Relaxed structures: CaNiF6

A uniaxial stress strained CaNiF6 along [1-100]. Positive strain is tensile. Indices refer to the conventional cell of the ordered crystal (R-3). The atoms and the rest of the lattice relaxed, so that the only stress is the imposed one.

CaNiF6 (R-3), relaxed in r2SCAN (our DFT code):
{"group": "R-3", "cell": {"a": 5.031, "c": 13.987}, "sites": [["Ca", "3a", 0, 0, 0], ["F", "18f", 0.0192, 0.2958, 0.4263], ["Ni", "3b", 0, 0, 0.5]]}

CaNiF6 (R-3), relaxed in AM05 (VASP):
{"group": "R-3", "cell": {"a": 5.184, "c": 13.926}, "sites": [["Ca", "3a", 0, 0, 0], ["F", "18f", 0.0004, 0.2805, 0.5743], ["Ni", "3b", 0, 0, 0.5]]}

CaNiF6 (R-3), relaxed in OFR2 (VASP):
{"group": "R-3", "cell": {"a": 4.96, "c": 13.92}, "sites": [["Ca", "3a", 0, 0, 0], ["F", "18f", 0.0273, 0.3919, 0.0923], ["Ni", "3b", 0, 0, 0.5]]}

CaNiF6 (R-3), relaxed in LDA (SIESTA):
{"group": "R-3", "cell": {"a": 4.779, "c": 13.574}, "sites": [["Ca", "3a", 0, 0, 0], ["F", "18f", 0.0074, 0.6089, 0.091], ["Ni", "3b", 0, 0, 0.5]]}

CaNiF6 (R-3), +1.5% uniaxial strain along [1-100], relaxed in r2SCAN (our DFT code):
{"group": "P-1", "cell": {"a": 5.007, "b": 5.082, "c": 5.45, "alpha": 90.4, "beta": 116.86, "gamma": 119.49}, "sites": [["Ca", "1a", 0, 0, 0], ["F", "2i", 0.1503, 0.4445, 0.2777], ["F", "2i", 0.1636, 0.2967, 0.7205], ["F", "2i", 0.4212, 0.8626, 0.722], ["Ni", "1g", 0, 0.5, 0.5]]}

CaNiF6 (R-3), +1.5% uniaxial strain along [1-100], relaxed in PBEsol (our DFT code):
{"group": "P-1", "cell": {"a": 5.083, "b": 5.149, "c": 5.454, "alpha": 90.32, "beta": 117.4, "gamma": 119.57}, "sites": [["Ca", "1a", 0, 0, 0], ["F", "2i", 0.1411, 0.4341, 0.2761], ["F", "2i", 0.156, 0.2954, 0.7227], ["F", "2i", 0.4253, 0.8572, 0.7233], ["Ni", "1g", 0, 0.5, 0.5]]}

CaNiF6 (R-3), +1.5% uniaxial strain along [1-100], relaxed in r2SCAN+rVV10 (our DFT code):
{"group": "P-1", "cell": {"a": 4.91, "b": 4.993, "c": 5.403, "alpha": 90.47, "beta": 116.41, "gamma": 119.41}, "sites": [["Ca", "1a", 0, 0, 0], ["F", "2i", 0.1609, 0.4573, 0.2767], ["F", "2i", 0.1764, 0.2989, 0.7208], ["F", "2i", 0.4185, 0.8724, 0.7227], ["Ni", "1g", 0, 0.5, 0.5]]}

CaNiF6 (R-3), +1.5% uniaxial strain along [1-100], relaxed in HSE06 (VASP):
{"group": "P-1", "cell": {"a": 5.2, "b": 5.261, "c": 5.509, "alpha": 62.22, "beta": 62.18, "gamma": 60.43}, "sites": [["Ca", "1a", 0, 0, 0], ["F", "2i", 0.1561, 0.7064, 0.7196], ["F", "2i", 0.2921, 0.5807, 0.2789], ["F", "2i", 0.4163, 0.1591, 0.7209], ["Ni", "1h", 0.5, 0.5, 0.5]]}

CaNiF6 (R-3), +1.5% uniaxial strain along [1-100], relaxed in LDA (SIESTA):
{"group": "P-1", "cell": {"a": 4.731, "b": 4.818, "c": 5.245, "alpha": 90.67, "beta": 116.0, "gamma": 119.29}, "sites": [["Ca", "1a", 0, 0, 0], ["F", "2i", 0.181, 0.4834, 0.2723], ["F", "2i", 0.2058, 0.3062, 0.7259], ["F", "2i", 0.4141, 0.8947, 0.7286], ["Ni", "1g", 0, 0.5, 0.5]]}

CaNiF6 (R-3), +3% uniaxial strain along [1-100], relaxed in r2SCAN (our DFT code):
{"group": "P-1", "cell": {"a": 4.983, "b": 5.132, "c": 5.408, "alpha": 90.78, "beta": 116.46, "gamma": 119.0}, "sites": [["Ca", "1a", 0, 0, 0], ["F", "2i", 0.1521, 0.4433, 0.2766], ["F", "2i", 0.1608, 0.2965, 0.7201], ["F", "2i", 0.4187, 0.8562, 0.7227], ["Ni", "1g", 0, 0.5, 0.5]]}

CaNiF6 (R-3), +3% uniaxial strain along [1-100], relaxed in PBEsol (our DFT code):
{"group": "P-1", "cell": {"a": 5.076, "b": 5.204, "c": 5.418, "alpha": 62.85, "beta": 62.81, "gamma": 60.83}, "sites": [["Ca", "1a", 0, 0, 0], ["F", "2i", 0.1429, 0.7045, 0.7227], ["F", "2i", 0.291, 0.5688, 0.2746], ["F", "2i", 0.4269, 0.1493, 0.7236], ["Ni", "1h", 0.5, 0.5, 0.5]]}

CaNiF6 (R-3), +3% uniaxial strain along [1-100], relaxed in r2SCAN+rVV10 (our DFT code):
{"group": "P-1", "cell": {"a": 4.87, "b": 5.034, "c": 5.355, "alpha": 90.95, "beta": 115.85, "gamma": 118.75}, "sites": [["Ca", "1a", 0, 0, 0], ["F", "2i", 0.1649, 0.4575, 0.2757], ["F", "2i", 0.1737, 0.2978, 0.7197], ["F", "2i", 0.4147, 0.8656, 0.7239], ["Ni", "1g", 0, 0.5, 0.5]]}

CaNiF6 (R-3), +3% uniaxial strain along [1-100], relaxed in HSE06 (VASP):
{"group": "P-1", "cell": {"a": 5.207, "b": 5.323, "c": 5.481, "alpha": 62.31, "beta": 62.22, "gamma": 60.74}, "sites": [["Ca", "1a", 0, 0, 0], ["F", "2i", 0.1604, 0.7061, 0.7201], ["F", "2i", 0.2906, 0.5852, 0.2775], ["F", "2i", 0.4101, 0.1661, 0.7212], ["Ni", "1h", 0.5, 0.5, 0.5]]}

CaNiF6 (R-3), +3% uniaxial strain along [1-100], relaxed in LDA (SIESTA):
{"group": "P-1", "cell": {"a": 4.681, "b": 4.839, "c": 5.195, "alpha": 91.23, "beta": 115.41, "gamma": 118.22}, "sites": [["Ca", "1a", 0, 0, 0], ["F", "2i", 0.1863, 0.4846, 0.2711], ["F", "2i", 0.2024, 0.3023, 0.7239], ["F", "2i", 0.4077, 0.886, 0.7307], ["Ni", "1g", 0, 0.5, 0.5]]}

CaNiF6 (R-3), +4.5% uniaxial strain along [1-100], relaxed in r2SCAN (our DFT code):
{"group": "P-1", "cell": {"a": 4.958, "b": 5.183, "c": 5.366, "alpha": 91.18, "beta": 116.04, "gamma": 118.51}, "sites": [["Ca", "1a", 0, 0, 0], ["F", "2i", 0.1537, 0.4422, 0.2751], ["F", "2i", 0.1576, 0.2958, 0.7191], ["F", "2i", 0.4163, 0.8497, 0.7238], ["Ni", "1g", 0, 0.5, 0.5]]}

CaNiF6 (R-3), +4.5% uniaxial strain along [1-100], relaxed in PBEsol (our DFT code):
{"group": "P-1", "cell": {"a": 5.076, "b": 5.263, "c": 5.386, "alpha": 90.88, "beta": 117.08, "gamma": 118.83}, "sites": [["Ca", "1a", 0, 0, 0], ["F", "2i", 0.1392, 0.428, 0.2736], ["F", "2i", 0.1487, 0.2953, 0.7228], ["F", "2i", 0.4226, 0.8442, 0.7246], ["Ni", "1g", 0, 0.5, 0.5]]}

CaNiF6 (R-3), +4.5% uniaxial strain along [1-100], relaxed in AM05 (VASP):
{"group": "P-1", "cell": {"a": 5.198, "b": 5.365, "c": 5.435, "alpha": 90.72, "beta": 117.81, "gamma": 118.97}, "sites": [["Ca", "1a", 0, 0, 0], ["F", "2i", 0.1253, 0.4138, 0.2735], ["F", "2i", 0.1359, 0.2939, 0.7236], ["F", "2i", 0.4261, 0.8342, 0.7244], ["Ni", "1g", 0, 0.5, 0.5]]}

CaNiF6 (R-3), +4.5% uniaxial strain along [1-100], relaxed in r2SCAN+rVV10 (our DFT code):
{"group": "P-1", "cell": {"a": 4.836, "b": 5.079, "c": 5.309, "alpha": 91.44, "beta": 115.28, "gamma": 118.14}, "sites": [["Ca", "1a", 0, 0, 0], ["F", "2i", 0.1678, 0.457, 0.2742], ["F", "2i", 0.1702, 0.2964, 0.7182], ["F", "2i", 0.4114, 0.8587, 0.7253], ["Ni", "1g", 0, 0.5, 0.5]]}

CaNiF6 (R-3), +4.5% uniaxial strain along [1-100], relaxed in OFR2 (VASP):
{"group": "P-1", "cell": {"a": 4.863, "b": 5.097, "c": 5.319, "alpha": 91.37, "beta": 115.51, "gamma": 118.28}, "sites": [["Ca", "1a", 0, 0, 0], ["F", "2i", 0.1659, 0.4552, 0.273], ["F", "2i", 0.1703, 0.2963, 0.7195], ["F", "2i", 0.4137, 0.86, 0.7264], ["Ni", "1g", 0, 0.5, 0.5]]}

CaNiF6 (R-3), +4.5% uniaxial strain along [1-100], relaxed in HSE06 (VASP):
{"group": "P-1", "cell": {"a": 5.222, "b": 5.386, "c": 5.461, "alpha": 62.29, "beta": 62.16, "gamma": 61.02}, "sites": [["Ca", "1a", 0, 0, 0], ["F", "2i", 0.1656, 0.7057, 0.7209], ["F", "2i", 0.2884, 0.5899, 0.2772], ["F", "2i", 0.4039, 0.1726, 0.7221], ["Ni", "1h", 0.5, 0.5, 0.5]]}

CaNiF6 (R-3), +4.5% uniaxial strain along [1-100], relaxed in LDA (SIESTA):
{"group": "P-1", "cell": {"a": 4.626, "b": 4.857, "c": 5.146, "alpha": 91.86, "beta": 114.71, "gamma": 117.05}, "sites": [["Ca", "1a", 0, 0, 0], ["F", "2i", 0.1926, 0.4858, 0.2704], ["F", "2i", 0.198, 0.2974, 0.7211], ["F", "2i", 0.4009, 0.8769, 0.734], ["Ni", "1g", 0, 0.5, 0.5]]}

CaNiF6 (R-3), +4.5% uniaxial strain along [1-100], other dimensions held, relaxed in r2SCAN (our DFT code):
{"group": "P-1", "cell": {"a": 5.032, "b": 5.203, "c": 5.51, "alpha": 62.49, "beta": 62.83, "gamma": 61.08}, "sites": [["Ca", "1a", 0, 0, 0], ["F", "2i", 0.1364, 0.4309, 0.7157], ["F", "2i", 0.3007, 0.8534, 0.2777], ["F", "2i", 0.4287, 0.6994, 0.7247], ["Ni", "1h", 0.5, 0.5, 0.5]]}

CaNiF6 (R-3), +4.5% uniaxial strain along [1-100], other dimensions held, relaxed in PBEsol (our DFT code):
{"group": "P-1", "cell": {"a": 5.094, "b": 5.267, "c": 5.508, "alpha": 62.11, "beta": 62.46, "gamma": 61.08}, "sites": [["Ca", "1a", 0, 0, 0], ["F", "2i", 0.1429, 0.4211, 0.7165], ["F", "2i", 0.2992, 0.8472, 0.2755], ["F", "2i", 0.4181, 0.7009, 0.7267], ["Ni", "1h", 0.5, 0.5, 0.5]]}

CaNiF6 (R-3), +4.5% uniaxial strain along [1-100], other dimensions held, relaxed in r2SCAN+rVV10 (our DFT code):
{"group": "P-1", "cell": {"a": 4.948, "b": 5.116, "c": 5.47, "alpha": 62.77, "beta": 63.11, "gamma": 61.08}, "sites": [["Ca", "1a", 0, 0, 0], ["F", "2i", 0.1254, 0.4437, 0.7175], ["F", "2i", 0.3034, 0.864, 0.2775], ["F", "2i", 0.4422, 0.6972, 0.7251], ["Ni", "1h", 0.5, 0.5, 0.5]]}

CaNiF6 (R-3), +4.5% uniaxial strain along [1-100], other dimensions held, relaxed in HSE06 (VASP):
{"group": "P-1", "cell": {"a": 5.206, "b": 5.382, "c": 5.563, "alpha": 61.75, "beta": 62.11, "gamma": 61.08}, "sites": [["Ca", "1a", 0, 0, 0], ["F", "2i", 0.1601, 0.4059, 0.7121], ["F", "2i", 0.2985, 0.8302, 0.2769], ["F", "2i", 0.4011, 0.7023, 0.7239], ["Ni", "1h", 0.5, 0.5, 0.5]]}

CaNiF6 (R-3), +4.5% uniaxial strain along [1-100], other dimensions held, relaxed in LDA (SIESTA):
{"group": "P-1", "cell": {"a": 4.78, "b": 4.942, "c": 5.316, "alpha": 62.95, "beta": 63.28, "gamma": 61.08}, "sites": [["Ca", "1a", 0, 0, 0], ["F", "2i", 0.1002, 0.4717, 0.7225], ["F", "2i", 0.3133, 0.8887, 0.2728], ["F", "2i", 0.4694, 0.6891, 0.7308], ["Ni", "1h", 0.5, 0.5, 0.5]]}
